Magnetic moments of LuCoGe2O7 (Cmme)

The starting structure is that of GdMnGe2O7 (Cmme), with Mn replaced by Co, and Gd replaced by Lu. With the Lu_3 pseudopotential, Lu's bonds to O and F come out up to about 1% shorter than in all-electron runs with the same functional, and volumes up to 4% smaller.

VASP relaxed the atoms and the lattice in PBE+U, with PBE PAW potentials (O, Co, Ge_d, Lu_3), a 520 eV cutoff, Gaussian smearing of 0.05 eV, U = 3.32 eV on Co d and 4×4×5 k-points along the computed cell's own vectors. r2SCAN was run once at that geometry, with no U, from the same starting spins. The spins are collinear and spin–orbit coupling is left out, so no moment has an orbital part. An atom's moment is the part within a sphere round it, so the atoms' moments needn't add up to the cell's. In a test, such moments on V to Ni lay typically 0.2 to 0.4 μB from measured ordered moments. In a test, a search of spin orders like the one below ended with antiparallel spins for three in four known antiferromagnets, and with parallel ones for seven in eight ferromagnets.

Computing times, on virtual CPUs of a shared Intel Xeon server
Method | k-points | Work | Runs | Total CPU time
PBE+U (VASP) | 4×4×5 | 1 cell of 22 atoms, relaxed | 12 | 9.1 h
r2SCAN (VASP) | 4×4×5 | 1 cell of 22 atoms, fixed geometry | 1 | 77 min
A total includes any relaxation, mostly from another method's geometry, and further runs for band edges, spin states, other properties or references, whose cells and meshes can differ.

The PBE+U formation energy is against the pure elements, each relaxed by the same method but with no U on Co. It includes the fitted corrections of Wang et al. (2021) that the Materials Project uses: −0.687 eV for each O and −1.638 eV for each Co. In a test on known compounds, such values lay typically 0.05 eV per atom from measured enthalpies, and over 0.18 in one case of ten. It doesn't show whether the crystal is stable against other compounds.

The crystal is orthorhombic (Cmme). Its 22-atom cell in POSCAR format:
LuCoGe2O7
1.0
3.9033 -6.5317 0
3.9033 6.5317 0
0 0 4.7751
O Co Ge Lu
14 2 4 2
Direct
0.25 0.75 0.314
0.75 0.25 0.686
0.3211 0.0361 0.7612
0.1789 0.4639 0.7612
0.4639 0.1789 0.2388
0.0361 0.3211 0.2388
0.461 0.539 0.2541
0.039 0.961 0.2541
0.961 0.039 0.7459
0.539 0.461 0.7459
0.5361 0.8211 0.7612
0.9639 0.6789 0.7612
0.6789 0.9639 0.2388
0.8211 0.5361 0.2388
0 0.5 0
0.5 0 0
0.1316 0.8684 0.5242
0.3684 0.6316 0.5242
0.6316 0.3684 0.4758
0.8684 0.1316 0.4758
0.75 0.75 0
0.25 0.25 0

Spin moments in μB, in the same order of atoms:
PBE+U: 0.00 0.00 0.01 −0.01 0.01 −0.01 0.00 0.00 0.00 0.00 0.01 −0.01 0.01 −0.01 1.96 −1.96 0.00 0.00 0.00 0.00 0.00 0.00
r2SCAN: 0.00 0.00 0.00 0.00 0.00 0.00 0.00 0.00 0.00 0.00 0.00 0.00 0.00 0.00 1.88 −1.88 0.00 0.00 0.00 0.00 0.00 0.00

Property | Method and value
Net spin moment of the 22-atom cell | PBE+U gives 0.00 μB, r2SCAN gives 0.00 μB
Formation energy | PBE+U gives −2.364 eV/atom
Volume | PBE+U gives 11.07 Å³ per atom

In PBE+U the state given has antiparallel spins that cancel, and a gap at the computed k-points. Its spins started with sizes of 0.6 μB on Co. The crystal was first relaxed from a start with parallel spins, and one other pattern of signs was then tried at that geometry. That lay 2 meV per atom of Co below the first state, so it was relaxed in its turn and is the one given. The first had parallel spins, with a net moment of 4.00 μB for this cell. So small a difference leaves the true order open. The same was done from high starting moments on Co, which ended 13 meV per atom higher, with up to 3.1 μB on Co. The relaxation kept the symmetry of the atoms and their starting spins. Any distortions of under 0.02 Å were then averaged out.